Relaxed structures: HfTi2Fe3Rh3Ga3

In HfTi2Fe3Rh3Ga3, a fraction x of the Rh atoms was replaced by Ir. Every composition used one cell of 12 atoms with 3 of these sites, and the atoms and the lattice relaxed.

HfTi2Fe3IrRh2Ga3 (Cm), relaxed in PBEsol:
{"group": "Cm", "cell": {"a": 14.003, "b": 4.222, "c": 5.977, "beta": 115.23}, "sites": [["Fe", "2a", 0.0038, 0.5, 0.7592], ["Fe", "2a", 0.1635, 0, 0.4178], ["Fe", "2a", 0.3324, 0.5, 0.0722], ["Ga", "2a", 0.1675, 0.5, 0.1689], ["Ga", "2a", 0.3339, 0, 0.835], ["Ga", "2a", 0.4987, 0.5, 0.496], ["Hf", "2a", 0.3339, 0, 0.3344], ["Ir", "2a", 0.1635, 0, 0.9088], ["Rh", "2a", 0.0027, 0.5, 0.2477], ["Rh", "2a", 0.3337, 0.5, 0.5933], ["Ti", "2a", 0.0009, 0, 0.0015], ["Ti", "2a", 0.1654, 0.5, 0.6651]]}

HfTi2Fe3IrRh2Ga3 (Cm), relaxed in HSE06:
{"group": "Cm", "cell": {"a": 14.069, "b": 4.241, "c": 6.004, "beta": 115.21}, "sites": [["Fe", "2a", 0.0035, 0.5, 0.7584], ["Fe", "2a", 0.1639, 0, 0.4179], ["Fe", "2a", 0.3324, 0.5, 0.073], ["Ga", "2a", 0.1671, 0.5, 0.1686], ["Ga", "2a", 0.3339, 0, 0.8346], ["Ga", "2a", 0.4992, 0.5, 0.4967], ["Hf", "2a", 0.3339, 0, 0.3346], ["Ir", "2a", 0.1635, 0, 0.9089], ["Rh", "2a", 0.0027, 0.5, 0.2478], ["Rh", "2a", 0.3335, 0.5, 0.5933], ["Ti", "2a", 0.0008, 0, 0.0009], ["Ti", "2a", 0.1656, 0.5, 0.6654]]}

HfTi2Fe3Ir2RhGa3 (Cm), relaxed in PBEsol:
{"group": "Cm", "cell": {"a": 14.018, "b": 4.231, "c": 5.992, "beta": 115.27}, "sites": [["Fe", "2a", 0.0031, 0.5, 0.7592], ["Fe", "2a", 0.1643, 0, 0.4192], ["Fe", "2a", 0.3324, 0.5, 0.0714], ["Ga", "2a", 0.1672, 0.5, 0.1674], ["Ga", "2a", 0.3339, 0, 0.8369], ["Ga", "2a", 0.4991, 0.5, 0.4952], ["Hf", "2a", 0.334, 0, 0.3327], ["Ir", "2a", 0.1631, 0, 0.9083], ["Ir", "2a", 0.3336, 0.5, 0.5942], ["Rh", "2a", 0.0031, 0.5, 0.248], ["Ti", "2a", 0.0013, 0, 0.0024], ["Ti", "2a", 0.1649, 0.5, 0.6651]]}

HfTi2Fe3Ir2RhGa3 (Cm), relaxed in HSE06:
{"group": "Cm", "cell": {"a": 14.085, "b": 4.252, "c": 6.018, "beta": 115.24}, "sites": [["Fe", "2a", 0.0027, 0.5, 0.758], ["Fe", "2a", 0.1646, 0, 0.419], ["Fe", "2a", 0.3324, 0.5, 0.0727], ["Ga", "2a", 0.1667, 0.5, 0.1672], ["Ga", "2a", 0.3339, 0, 0.8364], ["Ga", "2a", 0.4996, 0.5, 0.4961], ["Hf", "2a", 0.3339, 0, 0.3329], ["Ir", "2a", 0.1632, 0, 0.9085], ["Ir", "2a", 0.3335, 0.5, 0.5943], ["Rh", "2a", 0.003, 0.5, 0.2481], ["Ti", "2a", 0.001, 0, 0.0014], ["Ti", "2a", 0.1654, 0.5, 0.6655]]}
